Crystal record: FeCo2Mn2 (I4/mmm)

FeCo2Mn2 was modelled from FeCo2Ni2 (I4/mmm; itself made from Ni by substitution) by replacing Ni by Mn.

How was it computed?
We optimised the atoms and lattice with plane-wave PBE in VASP, keeping the symmetry. For comparison we relaxed it with the machine-learned potential MACE-MPA-0.

Computing times, on virtual CPUs of a shared server
Method | k-points | One run
PBE (VASP) | 13×13×13 | 2 min on 8 CPUs
MACE-MPA-0 | n/a | under 1 s on 1 CPU
One run is the wall time to compute the 5-atom cell from scratch, at fixed geometry with those k-points, plus any analysis of its bands, orbitals and charges, which differs between methods.

The density of states is a broadened average over interpolated bands, and can be 20% or more from the value at the Fermi level itself. The formation energy's elemental references include antiferromagnetic fcc Mn. The spins were started parallel, and another order may lie lower.

Where are the atoms?
The crystal is tetragonal (I4/mmm). Its primitive cell in POSCAR format:
FeCo2Mn2
1.0
0 -2.4602 0
-2.4602 0 0
1.2301 -1.2301 -8.8644
Fe Co Mn
1 2 2
Direct
0.5 0.5 0
0.1037 0.8963 0.7925
0.8963 0.1037 0.2075
0.6976 0.3024 0.6049
0.3024 0.6976 0.3951

What does the calculation predict?
Property | PBE | MACE-MPA-0
Formation energy (eV/atom) | 0.051 | 0.029
Spin moment per atom (μB) | 0.79 | n/a
Volume per atom (Å³) | 10.73 | 10.85
Bulk modulus (GPa) | n/a | 155
Density of states at E_F (states/eV per atom) | 1.43 | n/a

It has no band gap in PBE, and the states at the Fermi level are mainly Mn d and Co d.

What is known of its stability?
At 0 K, MACE-MPA-0 finds no imaginary vibration in a supercell of 80 atoms. In PBE it is unstable against its elements.